Relaxed structures: ZnCdGe2As4

In ZnCdGe2As4, a fraction x of the Ge atoms was replaced by Sn. Every composition used one cell of 24 atoms with 6 of these sites, and the atoms and the lattice relaxed.

Zn3Cd3SnGe5As12 (P1), relaxed in PBEsol:
24
Lattice="-2.9142 -2.9138 -5.676 -2.9214 -2.9213 5.6834 -11.6472 5.811 0.0035" pbc="T T T"
As -4.244 -1.447 -4.304
As -13.127 1.422 -4.23
Zn -11.663 2.89 -2.86
Cd -5.863 -2.86 -2.824
Ge -8.774 0.003 -2.844
As -10.154 1.525 -1.487
As -13.02 4.408 -1.497
As -16.035 1.312 -1.418
As -7.419 -1.381 -1.335
Ge -8.689 -3.007 0.02
Sn -2.938 -2.873 -0.006
Cd -11.584 -0.029 0.027
Zn -5.916 0.049 -0.016
Ge -8.781 2.946 -0.017
Zn -11.611 5.755 0.002
As -10.138 -1.666 1.449
As -4.562 -1.394 1.411
As -7.274 1.557 1.352
As -13.104 1.448 1.538
Ge -5.799 -2.93 2.828
Cd -8.68 -0.037 2.866
Ge -11.657 2.888 2.855
As -7.189 -1.588 4.346
As -10.302 1.448 4.275

ZnCdSnGeAs4 (P1), relaxed in PBEsol:
24
Lattice="-2.9378 -2.9393 -5.8059 -2.9435 -2.9424 5.8103 -11.7445 5.8637 0.0043" pbc="T T T"
As -4.369 -1.531 -4.469
As -13.142 1.51 -4.393
Cd -5.889 -2.922 -2.885
Sn -8.847 0.005 -2.912
Zn -11.795 2.944 -2.911
As -10.316 1.633 -1.467
As -13.134 4.287 -1.364
As -4.422 -4.381 -1.301
As -7.388 -1.477 -1.322
Ge -8.767 -3.016 0.01
Ge -2.962 -2.91 0.011
Cd -11.761 0.04 0.033
Zn -5.899 0.002 -0.012
Ge -8.84 2.967 -0.026
Zn -11.708 5.809 0
As -4.416 -1.436 1.334
As -7.382 1.48 1.298
As -10.174 -1.576 1.383
As -13.4 1.498 1.489
Sn -5.818 -2.993 2.895
Cd -8.745 -0.04 2.907
Sn -11.772 2.961 2.919
As -10.323 1.389 4.404
As -7.298 -1.518 4.479

Zn3Cd3Sn5GeAs12 (P1), relaxed in PBEsol:
24
Lattice="-2.9684 -2.9696 -5.8947 -2.9711 -2.971 5.8969 -11.8756 5.9373 0.0021" pbc="T T T"
As -4.35 -1.615 -4.479
As -13.356 1.604 -4.406
Sn -8.939 0.017 -2.963
Cd -5.926 -2.99 -2.924
Zn -11.961 3.015 -2.946
As -10.51 1.593 -1.572
As -7.376 -1.411 -1.423
As -13.276 4.348 -1.351
As -4.467 -4.429 -1.288
Sn -8.871 -3.022 0
Ge -2.991 -2.941 0.028
Zn -5.892 -0.047 -0.013
Cd -11.968 0.118 0.029
Sn -8.918 2.986 -0.027
Zn -11.838 5.882 0.002
As -10.404 -1.469 1.429
As -4.443 -1.478 1.377
As -7.336 1.398 1.363
As -13.57 1.554 1.538
Sn -5.849 -3.062 2.942
Cd -8.837 -0.043 2.932
Sn -11.93 3.04 2.968
As -10.371 1.501 4.376
As -7.43 -1.621 4.457

ZnCdSn2As4 (P1), relaxed in PBEsol:
24
Lattice="-2.9852 -2.9855 -5.9363 -2.9901 -2.9901 5.941 -11.9336 5.9586 0.0027" pbc="T T T"
As -4.358 -1.627 -4.505
As -13.435 1.606 -4.427
Cd -5.984 -2.968 -2.954
Sn -8.985 0.011 -2.979
Zn -11.985 2.997 -2.974
As -10.553 1.581 -1.566
As -13.271 4.44 -1.456
As -4.569 -4.532 -1.393
As -7.432 -1.414 -1.416
Sn -8.907 -3.061 0.009
Sn -3.01 -2.952 0.009
Cd -11.956 0.047 0.023
Zn -5.992 0.001 -0.011
Sn -8.98 3.01 -0.02
Zn -11.891 5.9 0.001
As -4.572 -1.39 1.432
As -7.412 1.43 1.397
As -10.424 -1.518 1.47
As -13.536 1.448 1.578
Sn -5.911 -3.043 2.962
Cd -8.884 -0.048 2.972
Sn -11.966 3.006 2.984
As -10.418 1.49 4.433
As -7.487 -1.63 4.517
